Relaxed structures from a DFT study of interstitial Pd in SiO2 (P3221)

They can include metastable forms and reference structures, such as a clean host or a free molecule. Learned potentials proposed many of the starting structures, and made any amorphous part.

A periodic cell (48 O, 1 Pd and 24 Si atoms, charge -2), relaxed in DD-RSH-CAM:
73
Lattice="-4.9196 -8.521 0 -9.8392 0 0 0 0 -10.8317" pbc="T T T"
Si -8.468 -6.348 -10.753
O -7.087 -6.019 -10.057
O -11.996 -5.933 -10.127
O -4.847 -1.755 -10.093
O -9.886 -2.085 -10.025
O -7.311 -2.458 -9.912
O -2.505 -2.809 -9.794
O -9.561 -6.727 -9.666
O -4.49 -6.037 -9.377
Si -8.625 -2.265 -9.06
Si -11.013 -6.454 -9.041
Si -5.958 -6.316 -8.953
Si -3.78 -2.239 -9.032
O -11.487 -7.798 -8.307
O -6.3 -7.781 -8.348
O -8.916 -3.589 -8.223
O -3.313 -0.994 -8.157
O -4.381 -3.344 -8.084
O -8.471 -1.069 -8.019
O -10.814 -5.353 -7.89
O -6.211 -5.281 -7.733
Si -7.325 -8.485 -7.362
Si -7.529 -0.011 -7.284
Si -9.89 -4.291 -7.176
Si -5.187 -4.268 -7.076
O -8.257 -7.394 -6.686
O -13.358 -7.503 -6.488
O -10.837 -3.206 -6.497
O -6.106 -3.322 -6.198
O -6.625 -0.791 -6.231
O -1.617 -0.728 -6.204
O -9.003 -4.983 -6.057
O -4.132 -5.013 -6.14
Si -8.577 -6.405 -5.483
Si -3.678 -6.348 -5.401
Si -1.181 -2.043 -5.429
Si -6.175 -2.008 -5.321
O -4.721 -1.722 -4.752
O -9.762 -7.032 -4.659
O -12.152 -6.076 -4.652
O -9.654 -1.785 -4.68
O -7.297 -6.189 -4.57
O -4.804 -6.798 -4.372
O -2.289 -2.454 -4.364
O -7.192 -2.316 -4.157
Si -11.002 -6.671 -3.692
Si -3.69 -2.202 -3.646
Si -6.132 -6.543 -3.546
Si -8.604 -2.015 -3.492
O -11.392 -8.039 -3.034
O -4.158 -3.541 -2.943
O -6.523 -7.882 -2.776
O -10.439 -5.447 -2.827
O -9.016 -3.313 -2.668
O -3.549 -1.037 -2.577
O -8.557 -0.737 -2.595
O -5.972 -5.327 -2.544
Si -9.853 -4.378 -1.84
Si -5.047 -4.249 -1.799
Si -2.559 -0.112 -1.753
Si -12.495 -8.23 -1.734
O -12.603 -6.619 -1.594
O -5.996 -3.123 -1.181
O -10.988 -3.576 -1.053
O -8.305 -7.584 -0.912
O -8.908 -5.069 -0.762
O -1.767 -1.08 -0.769
O -6.522 -0.609 -0.826
O -4.19 -4.877 -0.66
Pd -14.278 -8.4 -0.068
Si -13.42 -6.327 -0.079
Si -6.187 -1.958 -0.113
Si -11.221 -2.419 -0.003

A periodic cell (48 O, 1 Pd and 24 Si atoms, charge +2), relaxed in DD-RSH-CAM:
73
Lattice="-4.9196 -8.521 0 -9.8392 0 0 0 0 -10.8317" pbc="T T T"
Si -13.387 -6.26 -10.792
Si -8.455 -6.124 -10.828
Si -6.095 -2.39 -10.825
Pd -10.301 -8.086 -10.476
O -7.04 -6.001 -10.189
O -9.631 -1.785 -10.168
O -12.044 -5.757 -10.053
O -4.733 -2.101 -10.059
O -7.25 -2.722 -9.814
O -4.609 -6.707 -9.7
O -2.208 -2.589 -9.709
O -9.576 -6.485 -9.633
Si -8.591 -2.268 -9.071
Si -6.024 -6.467 -9.017
Si -3.582 -2.352 -8.951
Si -11.066 -6.191 -8.899
O -11.433 -7.737 -8.542
O -6.574 -7.8 -8.364
O -9.136 -3.523 -8.267
O -3.955 -3.636 -8.108
O -8.277 -1.056 -8.095
O -3.514 -1.037 -8.049
O -5.935 -5.307 -7.944
O -10.946 -5.248 -7.682
Si -12.323 -8.498 -7.349
Si -7.548 -8.465 -7.282
Si -5.014 -4.306 -7.113
Si -9.966 -4.133 -7.053
O -8.517 -7.349 -6.681
O -13.228 -7.409 -6.645
O -5.94 -3.18 -6.488
O -10.871 -3.045 -6.366
O -6.43 -0.65 -6.304
O -1.769 -0.59 -6.112
O -4.226 -5.073 -5.968
O -9.015 -4.869 -6.028
Si -8.592 -6.302 -5.471
Si -6.071 -1.969 -5.469
Si -13.53 -6.452 -5.391
Si -1.216 -1.855 -5.323
O -7.166 -6.165 -4.798
O -4.697 -1.706 -4.715
O -12.184 -6.215 -4.584
O -9.651 -1.539 -4.642
O -4.781 -7.076 -4.396
O -9.649 -6.798 -4.388
O -7.197 -2.308 -4.398
O -2.231 -2.285 -4.177
Si -6.145 -6.643 -3.688
Si -10.999 -6.559 -3.592
Si -3.694 -2.177 -3.58
Si -8.574 -2.133 -3.636
O -4.119 -3.586 -2.987
O -9.072 -3.512 -3.016
O -11.333 -7.903 -2.775
O -6.802 -7.817 -2.817
O -5.88 -5.472 -2.654
O -10.825 -5.383 -2.528
O -8.36 -1.123 -2.402
O -3.705 -1.107 -2.375
Si -4.989 -4.389 -1.94
Si -9.947 -4.223 -1.899
Si -7.381 -0.09 -1.748
Si -2.717 -0.059 -1.722
O -5.989 -3.405 -1.174
O -10.878 -3.193 -1.13
O -8.624 -7.532 -0.851
O -13.027 -7.539 -0.844
O -4.051 -5.062 -0.848
O -8.941 -4.894 -0.82
O -6.392 -0.907 -0.67
O -1.77 -0.731 -0.647
Si -1.203 -2.079 -0.004

A periodic cell (48 O and 24 Si atoms), relaxed in DD-RSH-CAM:
72
Lattice="-4.9196 -8.521 0 -9.8392 0 0 0 0 -10.8317" pbc="T T T"
Si -8.535 -6.335 -10.829
Si -10.975 -2.026 -10.83
O -7.127 -6.091 -10.135
O -12.052 -6.038 -10.141
O -4.678 -1.784 -10.144
O -9.579 -1.745 -10.122
O -4.66 -6.776 -9.736
O -9.599 -6.737 -9.716
O -7.131 -2.482 -9.717
O -2.206 -2.43 -9.724
Si -11.008 -6.487 -9.024
Si -6.056 -6.495 -9.029
Si -8.535 -2.223 -9.02
Si -3.615 -2.186 -9.03
O -11.502 -7.826 -8.324
O -6.509 -7.812 -8.262
O -9.039 -3.57 -8.341
O -4.062 -3.519 -8.288
O -5.915 -5.308 -7.976
O -3.501 -1.014 -7.962
O -10.879 -5.343 -7.921
O -8.396 -1.105 -7.895
Si -12.402 -8.52 -7.21
Si -7.492 -8.49 -7.209
Si -9.96 -4.245 -7.23
Si -5.011 -4.235 -7.228
O -13.332 -7.433 -6.511
O -8.412 -7.387 -6.528
O -5.957 -3.164 -6.529
O -10.885 -3.149 -6.542
O -9.046 -4.915 -6.111
O -4.123 -4.949 -6.114
O -6.551 -0.676 -6.107
O -1.715 -0.697 -6.079
Si -8.551 -6.256 -5.417
Si -3.638 -6.291 -5.41
Si -6.087 -2.033 -5.418
Si -1.186 -2.038 -5.411
O -12.073 -6.038 -4.706
O -7.141 -5.996 -4.728
O -9.614 -1.778 -4.723
O -4.676 -1.803 -4.719
O -9.598 -6.721 -4.31
O -4.696 -6.744 -4.306
O -7.152 -2.482 -4.321
O -2.219 -2.527 -4.3
Si -11.008 -6.488 -3.61
Si -6.106 -6.482 -3.617
Si -3.63 -2.265 -3.612
Si -8.557 -2.229 -3.619
O -11.469 -7.844 -2.918
O -6.63 -7.823 -2.945
O -9.04 -3.571 -2.913
O -4.121 -3.606 -2.914
O -10.876 -5.353 -2.501
O -5.966 -5.367 -2.49
O -8.414 -1.084 -2.519
O -3.492 -1.131 -2.503
Si -9.929 -4.284 -1.801
Si -5.04 -4.275 -1.799
Si -7.483 -0.001 -1.818
Si -2.571 -0.03 -1.819
O -8.42 -7.506 -1.065
O -13.316 -7.415 -1.133
O -10.833 -3.211 -1.052
O -5.959 -3.176 -1.107
O -1.591 -0.71 -0.764
O -8.983 -5.003 -0.74
O -4.123 -4.952 -0.686
O -6.585 -0.696 -0.703
Si -13.456 -6.299 -0.006
Si -6.088 -2.034 -0.003

A periodic cell (48 O, 1 Pd and 24 Si atoms), relaxed in HSE06:
73
Lattice="-4.9196 -8.521 0 -9.8392 0 0 0 0 -10.8317" pbc="T T T"
Si -8.515 -6.292 -10.776
Si -6.104 -1.899 -10.738
O -12.005 -6.143 -10.324
O -9.538 -1.696 -10.175
O -4.625 -1.607 -10.177
O -7.094 -6.045 -10.067
O -2.174 -2.437 -9.787
O -9.546 -6.886 -9.691
O -4.618 -6.782 -9.677
O -7.084 -2.324 -9.531
Si -11.02 -6.58 -9.123
Si -3.596 -2.189 -9.083
Si -6.031 -6.523 -8.954
Si -8.578 -2.148 -8.96
O -4.157 -3.586 -8.518
O -11.543 -7.919 -8.409
O -6.501 -7.895 -8.257
O -9.078 -3.545 -8.338
O -10.961 -5.371 -8.06
O -3.47 -1.147 -7.863
O -5.911 -5.384 -7.818
O -8.594 -1.013 -7.805
Si -10.07 -4.277 -7.301
Si -5.009 -4.164 -7.279
Si -12.507 -8.418 -7.213
Si -2.554 -0.034 -7.155
O -13.306 -7.106 -6.69
O -5.964 -3.022 -6.661
O -11.07 -3.205 -6.636
O -8.429 -7.439 -6.51
O -9.195 -4.964 -6.142
O -3.994 -4.659 -6.128
O -6.652 -0.562 -6.068
O -1.667 -0.72 -5.991
Si -6.11 -1.957 -5.46
Si -8.614 -6.27 -5.419
Si -3.575 -6.059 -5.442
Si -1.266 -2.17 -5.408
O -7.204 -5.875 -4.761
O -4.691 -1.676 -4.759
O -11.998 -5.892 -4.699
O -9.654 -2.157 -4.704
Pd -13.825 -8.52 -4.576
O -9.598 -6.794 -4.257
O -4.711 -6.338 -4.308
O -7.091 -2.579 -4.339
O -2.305 -2.624 -4.275
Si -11.023 -6.51 -3.568
Si -6.169 -6.32 -3.619
Si -8.5 -2.407 -3.582
Si -3.703 -2.208 -3.605
O -11.58 -7.899 -2.964
O -6.563 -7.77 -3.032
O -8.895 -3.806 -2.878
O -4.284 -3.511 -2.876
O -3.5 -1.038 -2.52
O -10.881 -5.441 -2.371
O -6.152 -5.278 -2.396
O -8.396 -1.339 -2.355
Si -7.464 -8.444 -1.872
Si -7.583 -0.046 -1.812
Si -9.923 -4.307 -1.743
Si -5.162 -4.202 -1.722
O -13.51 -7.454 -1.218
O -8.38 -7.324 -1.173
O -10.828 -3.087 -1.207
O -6.061 -3.11 -0.969
O -1.583 -0.581 -0.759
O -4.173 -4.929 -0.678
O -6.619 -0.557 -0.625
O -9.084 -4.894 -0.499
Si -3.661 -6.323 -0.059
Si -10.95 -1.954 -0.067

A periodic cell (48 O, 1 Pd and 24 Si atoms, charge -1, net moment 1 μB), relaxed in HSE06:
73
Lattice="-4.9196 -8.521 0 -9.8392 0 0 0 0 -10.8317" pbc="T T T"
Si -8.558 -6.256 -10.825
Si -6.292 -2.344 -10.831
Si -13.394 -6.282 -10.742
O -7.026 -5.992 -10.206
O -4.86 -2.043 -10.153
O -9.664 -1.719 -10.156
O -11.962 -5.956 -10.104
O -2.298 -2.471 -9.809
O -7.318 -2.778 -9.685
O -4.591 -6.729 -9.595
O -9.345 -6.016 -9.272
Si -3.699 -2.302 -9.06
Si -6.088 -6.489 -9.027
Si -10.876 -6.357 -8.96
Si -8.678 -2.247 -9.002
O -6.605 -7.872 -8.364
O -11.26 -7.843 -8.393
O -4.072 -3.663 -8.296
O -9.336 -3.417 -8.154
O -3.622 -1.102 -7.987
O -8.329 -1.02 -8.028
O -5.992 -5.397 -7.826
O -11.165 -5.35 -7.697
Si -12.294 -8.461 -7.331
Si -2.676 0 -7.28
Si -5.046 -4.28 -7.171
Si -10.168 -4.262 -7.075
O -13.226 -7.3 -6.732
O -8.533 -7.422 -6.576
O -5.974 -3.127 -6.534
O -11.142 -3.242 -6.305
O -1.775 -0.68 -6.129
O -6.562 -0.617 -6.112
O -9.117 -4.922 -6.035
O -4.125 -4.887 -5.998
Si -13.399 -6.304 -5.489
Si -8.579 -6.306 -5.414
Si -6.085 -1.979 -5.41
Si -1.26 -1.973 -5.334
O -7.107 -6.087 -4.797
O -9.588 -1.731 -4.839
O -12.023 -6.083 -4.695
O -4.661 -1.723 -4.713
O -4.629 -6.975 -4.504
O -7.135 -2.437 -4.278
O -9.57 -6.82 -4.25
O -2.199 -2.32 -4.08
Si -6.013 -6.663 -3.753
Si -8.606 -2.217 -3.658
Si -10.991 -6.551 -3.547
Si -3.675 -2.099 -3.492
O -6.457 -8.079 -3.143
O -9.101 -3.597 -3.009
O -11.497 -7.925 -2.862
O -4.148 -3.466 -2.805
O -5.726 -5.534 -2.651
O -8.576 -1.062 -2.535
O -10.911 -5.384 -2.447
O -3.651 -0.898 -2.421
Si -7.465 -8.343 -1.883
Si -5.028 -4.375 -1.817
Si -9.974 -4.237 -1.796
Si -7.566 -0.071 -1.777
O -7.969 -6.871 -1.538
O -10.938 -3.073 -1.214
O -6.165 -3.464 -1.131
O -13.316 -7.469 -1.002
O -4.07 -4.957 -0.666
O -6.758 -0.969 -0.704
O -1.685 -0.551 -0.713
O -9.042 -4.788 -0.635
Si -1.233 -1.95 -0.072
Pd -9.759 -8.147 -0.047

A periodic cell (48 O, 1 Pd and 24 Si atoms), relaxed in r2SCAN:
73
Lattice="-4.9196 -8.521 0 -9.8392 0 0 0 0 -10.8317" pbc="T T T"
Si -8.51 -6.285 -10.776
Si -6.1 -1.892 -10.738
O -11.99 -6.142 -10.336
O -9.523 -1.695 -10.187
O -4.61 -1.605 -10.189
O -7.08 -6.044 -10.08
O -2.159 -2.438 -9.775
O -9.531 -6.887 -9.679
O -4.603 -6.783 -9.665
O -7.069 -2.325 -9.519
Si -11.016 -6.587 -9.123
Si -3.592 -2.197 -9.083
Si -6.027 -6.53 -8.954
Si -8.574 -2.155 -8.96
O -4.163 -3.6 -8.531
O -11.55 -7.933 -8.422
O -9.084 -3.559 -8.351
O -6.508 -7.908 -8.27
O -10.97 -5.383 -8.047
O -3.478 -1.159 -7.851
O -5.92 -5.396 -7.805
O -8.602 -1.025 -7.793
Si -10.078 -4.277 -7.301
Si -5.017 -4.164 -7.279
Si -12.515 -8.418 -7.213
Si -2.562 -0.034 -7.155
O -13.313 -7.094 -6.702
O -5.972 -3.009 -6.674
O -11.078 -3.193 -6.648
O -8.437 -7.426 -6.522
O -9.201 -4.95 -6.129
O -4.001 -4.646 -6.116
O -6.659 -0.549 -6.056
O -1.673 -0.707 -5.978
Si -6.106 -1.95 -5.46
Si -8.61 -6.263 -5.419
Si -3.571 -6.052 -5.442
Si -1.261 -2.162 -5.408
O -7.189 -5.873 -4.773
O -4.676 -1.675 -4.771
O -11.983 -5.891 -4.711
O -9.64 -2.155 -4.717
Pd -13.825 -8.52 -4.576
O -4.696 -6.34 -4.295
O -7.076 -2.58 -4.327
O -2.29 -2.625 -4.263
O -9.583 -6.795 -4.244
Si -11.019 -6.517 -3.568
Si -6.165 -6.327 -3.619
Si -8.496 -2.414 -3.582
Si -3.699 -2.215 -3.605
O -11.587 -7.913 -2.977
O -6.57 -7.783 -3.045
O -8.902 -3.819 -2.891
O -4.29 -3.525 -2.889
O -3.508 -1.05 -2.507
O -10.889 -5.454 -2.358
O -6.161 -5.29 -2.383
O -8.404 -1.351 -2.342
Si -7.473 -8.444 -1.872
Si -7.591 -0.046 -1.812
Si -9.932 -4.307 -1.743
Si -5.17 -4.202 -1.722
O -13.518 -7.442 -1.231
O -8.388 -7.311 -1.186
O -10.836 -3.075 -1.219
O -6.069 -3.098 -0.981
O -4.179 -4.916 -0.666
O -1.59 -0.568 -0.747
O -6.625 -0.544 -0.612
O -9.09 -4.881 -0.487
Si -3.657 -6.316 -0.059
Si -10.946 -1.947 -0.067

A periodic cell (48 O, 1 Pd and 24 Si atoms, charge +1, net moment 1 μB), relaxed in HSE06:
73
Lattice="-4.9196 -8.521 0 -9.8392 0 0 0 0 -10.8317" pbc="T T T"
Si -8.517 -6.324 -10.757
Si -6.07 -1.917 -10.731
O -11.986 -6.169 -10.266
O -9.513 -1.71 -10.152
O -4.596 -1.62 -10.162
O -7.084 -6.083 -10.074
O -9.536 -6.933 -9.666
O -2.147 -2.461 -9.723
O -4.605 -6.814 -9.647
O -7.055 -2.334 -9.528
Si -10.997 -6.614 -9.077
Si -3.587 -2.218 -9.055
Si -6.033 -6.56 -8.953
Si -8.549 -2.181 -8.95
O -4.162 -3.618 -8.507
O -11.548 -7.928 -8.329
O -6.507 -7.934 -8.257
O -9.042 -3.589 -8.348
O -10.91 -5.433 -7.989
O -5.923 -5.427 -7.808
O -3.473 -1.195 -7.813
O -8.561 -1.078 -7.757
Si -9.992 -4.328 -7.284
Si -5.027 -4.201 -7.286
Si -12.475 -8.495 -7.153
Si -2.538 -0.078 -7.145
O -11.006 -3.279 -6.598
O -5.967 -3.073 -6.63
O -8.389 -7.492 -6.451
O -13.358 -7.3 -6.467
O -9.088 -4.976 -6.122
O -4.004 -4.715 -6.134
O -1.604 -0.771 -6
O -6.659 -0.627 -5.978
Si -8.549 -6.296 -5.391
Si -3.53 -6.051 -5.416
Si -11.056 -2.225 -5.408
Si -6.061 -2.018 -5.42
O -7.115 -5.922 -4.75
O -4.624 -1.748 -4.753
O -11.942 -5.898 -4.718
O -9.555 -2.105 -4.727
Pd -9.428 -0.004 -4.486
O -7.032 -2.625 -4.272
O -9.538 -6.766 -4.209
O -4.618 -6.424 -4.226
O -2.213 -2.641 -4.232
Si -10.981 -6.498 -3.556
Si -6.127 -6.318 -3.561
Si -8.448 -2.475 -3.553
Si -3.634 -2.242 -3.581
O -11.591 -7.883 -2.998
O -6.504 -7.774 -2.965
O -4.197 -3.552 -2.851
O -8.911 -3.815 -2.834
O -8.427 -1.23 -2.5
O -3.447 -1.055 -2.516
O -6.101 -5.261 -2.374
O -10.897 -5.439 -2.349
Si -7.448 -8.459 -1.823
Si -7.548 -0.03 -1.817
Si -9.944 -4.323 -1.688
Si -5.093 -4.206 -1.688
O -13.477 -7.461 -1.195
O -8.391 -7.336 -1.175
O -10.83 -3.09 -1.168
O -6.018 -3.111 -0.976
O -6.6 -0.598 -0.657
O -1.59 -0.59 -0.693
O -4.134 -4.943 -0.631
O -9.09 -4.92 -0.465
Si -13.476 -6.345 -0.015
Si -10.942 -1.967 -0.012

A periodic cell (48 O, 1 Pd and 24 Si atoms), relaxed in DD-RSH-CAM:
73
Lattice="-4.9196 -8.521 0 -9.8392 0 0 0 0 -10.8317" pbc="T T T"
Si -8.527 -6.347 -10.762
Si -6.122 -1.916 -10.729
O -12.07 -6.166 -10.282
O -9.608 -1.702 -10.124
O -4.702 -1.578 -10.105
O -7.171 -6.086 -9.979
O -2.25 -2.384 -9.875
O -9.62 -6.905 -9.749
O -4.688 -6.773 -9.736
O -7.153 -2.304 -9.578
Si -11.042 -6.559 -9.13
Si -3.606 -2.13 -9.093
Si -8.605 -2.116 -8.959
Si -6.038 -6.496 -8.941
O -4.122 -3.501 -8.479
O -11.546 -7.847 -8.349
O -9.077 -3.478 -8.29
O -6.45 -7.818 -8.163
O -10.913 -5.327 -8.132
O -5.851 -5.32 -7.884
O -3.391 -1.083 -7.918
O -8.564 -0.966 -7.848
Si -10.038 -4.289 -7.312
Si -4.964 -4.142 -7.293
Si -12.491 -8.42 -7.203
Si -2.49 -0.038 -7.133
O -13.292 -7.177 -6.587
O -11.03 -3.285 -6.579
O -5.909 -3.051 -6.621
O -8.361 -7.513 -6.413
O -9.162 -5.053 -6.231
O -3.95 -4.699 -6.199
O -6.66 -0.622 -6.108
O -1.613 -0.801 -6.04
Si -6.142 -1.984 -5.46
Si -8.625 -6.303 -5.417
Si -3.596 -6.055 -5.444
Si -11.12 -2.224 -5.401
O -7.278 -5.867 -4.701
O -4.782 -1.693 -4.694
O -12.069 -5.899 -4.647
O -9.743 -2.218 -4.608
Pd -8.946 -0.011 -4.54
O -4.78 -6.288 -4.389
O -7.177 -2.584 -4.406
O -2.399 -2.617 -4.352
O -9.669 -6.767 -4.311
Si -11.047 -6.486 -3.571
Si -6.177 -6.257 -3.629
Si -8.527 -2.417 -3.583
Si -3.723 -2.166 -3.607
O -6.524 -7.674 -2.986
O -11.578 -7.847 -2.929
O -8.86 -3.773 -2.812
O -4.246 -3.414 -2.786
O -3.435 -0.957 -2.617
O -6.106 -5.187 -2.459
O -10.837 -5.414 -2.411
O -8.364 -1.298 -2.434
Si -7.404 -8.434 -1.894
Si -7.561 -0.053 -1.827
Si -9.884 -4.333 -1.732
Si -5.122 -4.186 -1.713
O -13.474 -7.508 -1.179
O -8.306 -7.392 -1.106
O -10.773 -3.155 -1.139
O -5.999 -3.154 -0.889
O -1.528 -0.657 -0.865
O -4.161 -4.999 -0.738
O -6.612 -0.626 -0.684
O -9.053 -4.98 -0.541
Si -3.683 -6.359 -0.069
Si -10.958 -1.979 -0.085

A periodic cell (48 O, 1 Pd and 24 Si atoms, charge -1, net moment 1 μB), relaxed in DD-RSH-CAM:
73
Lattice="-4.9196 -8.521 0 -9.8392 0 0 0 0 -10.8317" pbc="T T T"
Si -8.586 -6.29 -10.825
Si -6.303 -2.364 -10.83
Si -13.409 -6.322 -10.745
O -7.093 -6.029 -10.151
O -12.02 -5.981 -10.058
O -4.931 -2.04 -10.087
O -9.746 -1.739 -10.091
O -2.377 -2.456 -9.868
O -7.389 -2.746 -9.748
O -4.644 -6.726 -9.645
O -9.421 -5.991 -9.334
Si -3.726 -2.259 -9.065
Si -6.1 -6.469 -9.025
Si -8.693 -2.218 -9.001
Si -10.913 -6.315 -8.946
O -11.249 -7.774 -8.34
O -6.575 -7.811 -8.297
O -4.058 -3.579 -8.249
O -9.301 -3.365 -8.104
O -8.282 -0.98 -8.088
O -3.581 -1.042 -8.047
O -5.933 -5.346 -7.888
O -11.144 -5.286 -7.727
Si -12.263 -8.469 -7.331
Si -2.642 -0.005 -7.281
Si -5.005 -4.276 -7.179
Si -10.122 -4.258 -7.077
O -13.18 -7.358 -6.67
O -8.477 -7.478 -6.516
O -5.93 -3.186 -6.475
O -11.055 -3.292 -6.232
O -1.762 -0.767 -6.194
O -6.537 -0.695 -6.177
O -9.083 -4.992 -6.108
O -4.075 -4.936 -6.072
Si -13.409 -6.324 -5.491
Si -8.59 -6.333 -5.417
Si -6.105 -2.018 -5.41
Si -1.274 -2.001 -5.328
O -9.655 -1.712 -4.77
O -7.173 -6.09 -4.737
O -4.735 -1.748 -4.65
O -4.703 -6.921 -4.563
O -12.092 -6.102 -4.635
O -9.635 -6.797 -4.308
O -7.207 -2.425 -4.338
O -2.268 -2.314 -4.133
Si -6.032 -6.62 -3.752
Si -8.623 -2.174 -3.653
Si -11.003 -6.522 -3.548
Si -3.698 -2.081 -3.487
O -6.426 -8.019 -3.111
O -9.082 -3.514 -2.945
O -11.466 -7.863 -2.815
O -5.709 -5.477 -2.696
O -4.139 -3.412 -2.742
O -8.518 -0.997 -2.59
O -10.862 -5.332 -2.509
O -3.598 -0.863 -2.47
Si -7.419 -8.356 -1.889
Si -5 -4.378 -1.813
Si -9.941 -4.236 -1.796
Si -7.517 -0.069 -1.779
O -7.933 -6.936 -1.465
O -10.901 -3.124 -1.157
O -6.103 -3.517 -1.058
O -13.258 -7.527 -0.946
O -6.728 -1.04 -0.782
O -1.669 -0.619 -0.765
O -4.048 -5.041 -0.728
O -9.019 -4.854 -0.693
Pd -9.816 -8.148 -0.063
Si -1.256 -1.984 -0.068

A periodic cell (48 O, 1 Pd and 24 Si atoms), relaxed in r2SCAN:
73
Lattice="-4.9196 -8.521 0 -9.8392 0 0 0 0 -10.8317" pbc="T T T"
Si -8.515 -6.303 -10.754
Si -6.117 -1.877 -10.736
O -11.996 -6.154 -10.342
O -9.526 -1.683 -10.179
O -4.634 -1.574 -10.184
O -7.091 -6.06 -10.051
O -2.172 -2.416 -9.805
O -9.551 -6.915 -9.678
O -4.602 -6.791 -9.671
O -7.079 -2.316 -9.515
Si -11.033 -6.603 -9.125
Si -3.597 -2.177 -9.103
Si -8.579 -2.145 -8.956
Si -6.015 -6.525 -8.942
O -4.157 -3.582 -8.549
O -11.578 -7.933 -8.399
O -9.09 -3.547 -8.354
O -6.481 -7.899 -8.243
O -10.972 -5.386 -8.068
O -3.465 -1.154 -7.866
O -5.904 -5.371 -7.816
O -8.612 -1.023 -7.784
Si -10.077 -4.287 -7.314
Si -5.005 -4.141 -7.295
Si -12.531 -8.421 -7.185
Si -2.541 -0.049 -7.152
O -13.325 -7.098 -6.676
O -5.97 -3.001 -6.684
O -11.08 -3.22 -6.64
O -8.417 -7.456 -6.499
O -9.19 -4.974 -6.161
O -3.984 -4.628 -6.139
O -1.656 -0.737 -5.986
O -6.654 -0.551 -6.046
Si -6.108 -1.956 -5.459
Si -8.604 -6.272 -5.424
Si -3.562 -6.026 -5.445
Si -1.264 -2.189 -5.404
O -7.195 -5.85 -4.771
O -4.684 -1.683 -4.766
O -11.976 -5.873 -4.707
O -9.654 -2.204 -4.697
Pd -8.974 -0.002 -4.561
O -4.695 -6.301 -4.308
O -7.081 -2.599 -4.337
O -2.309 -2.642 -4.276
O -9.58 -6.786 -4.246
Si -11.014 -6.512 -3.571
Si -6.16 -6.3 -3.629
Si -8.495 -2.44 -3.578
Si -3.699 -2.203 -3.6
O -11.581 -7.908 -2.986
O -6.56 -7.747 -3.042
O -8.884 -3.839 -2.864
O -4.274 -3.498 -2.851
O -3.492 -1.016 -2.534
O -10.886 -5.46 -2.351
O -6.155 -5.26 -2.4
O -8.415 -1.355 -2.359
Si -7.453 -8.427 -1.878
Si -7.607 -0.046 -1.842
Si -9.92 -4.331 -1.725
Si -5.165 -4.193 -1.708
O -13.528 -7.448 -1.239
O -8.375 -7.318 -1.165
O -10.823 -3.101 -1.208
O -6.068 -3.098 -0.958
O -1.562 -0.576 -0.78
O -4.18 -4.928 -0.662
O -6.65 -0.544 -0.634
O -9.085 -4.899 -0.467
Si -3.659 -6.328 -0.065
Si -10.935 -1.95 -0.081

A periodic cell (48 O, 1 Pd and 24 Si atoms, charge +1, net moment 1 μB), relaxed in DD-RSH-CAM:
73
Lattice="-4.9196 -8.521 0 -9.8392 0 0 0 0 -10.8317" pbc="T T T"
Si -8.532 -6.366 -10.752
Si -6.087 -1.937 -10.726
O -12.049 -6.199 -10.221
O -9.581 -1.721 -10.095
O -4.664 -1.605 -10.1
O -7.154 -6.122 -10.004
O -2.219 -2.421 -9.792
O -9.602 -6.942 -9.723
O -4.671 -6.806 -9.704
O -7.118 -2.309 -9.574
Si -11.013 -6.593 -9.08
Si -3.603 -2.173 -9.057
Si -6.044 -6.541 -8.946
Si -8.568 -2.147 -8.943
O -4.141 -3.547 -8.462
O -11.532 -7.856 -8.263
O -9.027 -3.523 -8.29
O -6.469 -7.874 -8.183
O -10.858 -5.379 -8.068
O -5.877 -5.378 -7.868
O -3.415 -1.141 -7.858
O -8.526 -1.023 -7.8
Si -9.958 -4.335 -7.293
Si -4.992 -4.194 -7.291
Si -12.454 -8.487 -7.143
Si -2.489 -0.082 -7.131
O -5.917 -3.11 -6.583
O -10.958 -3.345 -6.542
O -8.32 -7.549 -6.372
O -13.319 -7.339 -6.402
O -9.065 -5.06 -6.198
O -3.979 -4.77 -6.191
O -1.569 -0.844 -6.047
O -6.66 -0.685 -6.018
Si -8.561 -6.325 -5.39
Si -3.549 -6.066 -5.415
Si -11.064 -2.27 -5.404
Si -6.081 -2.043 -5.416
O -12.011 -5.903 -4.661
O -7.186 -5.92 -4.689
O -9.619 -2.124 -4.662
O -4.693 -1.768 -4.696
Pd -9.515 -0.004 -4.486
O -9.607 -6.752 -4.268
O -4.686 -6.405 -4.294
O -7.1 -2.622 -4.323
O -2.281 -2.636 -4.292
Si -11.001 -6.476 -3.558
Si -6.138 -6.269 -3.565
Si -8.468 -2.461 -3.555
Si -3.644 -2.211 -3.582
O -11.586 -7.832 -2.956
O -6.473 -7.697 -2.92
O -8.887 -3.763 -2.78
O -4.164 -3.47 -2.775
O -8.394 -1.191 -2.565
O -3.383 -0.993 -2.597
O -10.844 -5.405 -2.393
O -6.054 -5.189 -2.429
Si -7.402 -8.452 -1.839
Si -7.529 -0.04 -1.828
Si -9.908 -4.332 -1.684
Si -5.055 -4.199 -1.68
O -13.441 -7.515 -1.155
O -8.334 -7.388 -1.125
O -10.783 -3.14 -1.107
O -5.958 -3.162 -0.898
O -1.553 -0.652 -0.771
O -4.12 -5.013 -0.689
O -6.593 -0.674 -0.72
O -9.068 -4.99 -0.51
Si -13.496 -6.381 -0.023
Si -10.955 -1.987 -0.019
